LaMnCoGe2 (I-4m2)

This crystal was modelled from LaMnFeGe2 (I-4m2) by replacing Fe by Co.

How was it computed?
VASP relaxed the cell in PBE, with PBE PAW potentials (Mn_pv, Co, Ge_d, La), a 500 eV cutoff, Gaussian smearing of 0.1 eV. That geometry also served for PBEsol (GPAW). A copy was also relaxed with the machine-learned potential PET-OMat-S.

Computing times, on virtual CPUs of a shared server
Method | k-points | One run
PBE (VASP) | 10×10×10 | not given
PBEsol (GPAW) | 10×10×10 | 5.4 min on 4 CPUs
PET-OMat-S | n/a | under 1 s on 1 CPU
One run is the wall time to compute the 5-atom cell from scratch, at fixed geometry with those k-points, plus any analysis of its bands, orbitals and charges, which differs between methods.

The density of states is a broadened average over interpolated bands, and can be 20% or more from the value at the Fermi level itself. The formation energy's elemental references include antiferromagnetic fcc Mn. Bulk LaMnCoGe2 was computed with parallel spins. At its relaxed geometry under PBE, one antiparallel start ends about 20 meV per magnetic atom lower, so the moment, gap and stability given are not the ground state's.

Where are the atoms?
The crystal is tetragonal, I-4m2 (No. 119), with a = 4.117 Å, c = 10.604 Å. Its sites are Mn 2d (1/2, 0, 1/4); Co 2c (0, 1/2, 1/4); Ge 4e (0, 0, 0.3705); La 2a (0, 0, 0).

What is known of its stability?
At 0 K, PET-OMat-S finds no imaginary vibration in a supercell of 40 atoms.

What does the calculation predict?
Property | Method and value
Formation energy (eV/atom) | PET-OMat-S gives −0.534
Spin moment per atom (μB) | PBEsol gives 0.45
Volume per atom (Å³) | PET-OMat-S gives 18.03
Bulk modulus (GPa) | PET-OMat-S gives 93
Density of states at E_F (states/eV per atom) | PBEsol gives 0.86

Local-orbital LDA in the program CP2K has no result, as it didn't converge within the allowed steps.